PtB2O4 (C2/c)

This crystal was derived from NiB2O4 (C2/c) by replacing Ni by Co, then replacing Co by Zn, then replacing Zn by Pt.

Structure relaxed by r2SCAN in our DFT code. Also run on that structure: the hybrid HSE06 (VASP). Relaxed separately: PBEsol (our DFT code) and the machine-learned potential SevenNet-l3i5.

Computing times, on virtual CPUs of a shared AMD EPYC server
Method | k-points | One run
r2SCAN (our DFT code) | 6×6×7 | 81 s on 1 CPU
r2SCAN (VASP) | 6×6×7 | not given
PBEsol (our DFT code) | 6×6×7 | 47 s on 1 CPU
r2SCAN+rVV10 (our DFT code) | 6×6×7 | 43 s on 1 CPU
HSE06 (VASP) | 6×6×8 | not given
r2SCANh (VASP) | 4×4×4 | not given
SevenNet-l3i5 | n/a | 1.6 s on 1 CPU
One run is the wall time to compute the 14-atom cell from scratch, at fixed geometry with those k-points, plus any analysis of its bands, orbitals and charges, which differs between methods. HSE06 (VASP) takes its exact exchange from every second k-point along each axis.

A machine-learned potential finds that this structure, once disturbed, distorts and gains at least 79 meV per atom. Spin-orbit coupling is left out of the properties listed below, though the crystal holds Pt.

Monoclinic, C2/c (No. 15), with a = 9.765 Å, b = 6.054 Å, c = 4.348 Å, β = 101.1°
B 8f (0.194, 0.394, 0.390)
O 8f (0.153, 0.423, 0.060), 8f (0.152, 0.172, 0.497)
Pt 4e (0, 0.168, 3/4)

B has 4 O at 1.42 to 1.54 Å.

Method | Band gap (eV) | Formation energy (eV/atom) | Volume per atom (Å³) | Highest TO phonon at Γ (cm⁻¹)
r2SCAN | 0.00 | −1.659 | 9.01 | n/a
HSE06 | 0.94 | n/a | n/a | n/a
PBEsol | 0.00 | −1.578 | 8.93 | 1114
SevenNet-l3i5 | n/a | −1.596 | 9.18 | 1086

It has no band gap in r2SCAN.

At 0 K, PBEsol finds it unstable against strain.